Zr4Mo2ON (P-3m1)

Zr4Mo2ON was derived from Zr4Mo2CN (P-3m1; itself made from Ti4Al2CN by substitution) by replacing C by O.

The geometry is from PBE (Quantum ESPRESSO, 40 Ry cutoff) under symmetry constraints. Values from the machine-learned potential PET-MAD-S 1.6 follow a separate relaxation.

Computing times, on virtual CPUs of a shared server
Method | k-points | One run
PBE (Quantum ESPRESSO) | 14×14×3 | 2.4 min on 4 CPUs
PET-MAD-S 1.6 | n/a | under 1 s on 1 CPU
One run is the wall time to compute the 8-atom cell from scratch, at fixed geometry with those k-points, plus any analysis of its bands, orbitals and charges, which differs between methods.

A machine-learned potential finds that this structure, once disturbed, distorts and gains at least 608 meV per atom. The density of states is a broadened average over interpolated bands, and can be 20% or more from the value at the Fermi level itself.

The crystal is trigonal (P-3m1). Its primitive cell in JSON:
{"lattice_angstrom": [[3.2176, 0.0, 0.0], [-1.6088, 2.7866, 0.0], [0.0, 0.0, 14.3267]], "species": ["O", "N", "Zr", "Zr", "Zr", "Zr", "Mo", "Mo"], "fractional": [[0.0, 0.0, 0.0], [0.0, 0.0, 0.5], [0.6667, 0.3333, 0.4057], [0.3333, 0.6667, 0.5943], [0.3333, 0.6667, 0.8988], [0.6667, 0.3333, 0.1012], [0.6667, 0.3333, 0.7505], [0.3333, 0.6667, 0.2495]]}

Method | Formation energy (eV/atom) | Volume per atom (Å³) | Density of states at E_F (states/eV per atom)
PBE | −0.870 | 16.06 | 0.88
PET-MAD-S 1.6 | n/a | 16.11 | n/a

It has no band gap in PBE, and the states at the Fermi level are mainly Mo d and Zr d.

At 0 K, PET-MAD-S 1.6 finds it unstable, with imaginary vibration at the zone centre (down to 83i cm⁻¹).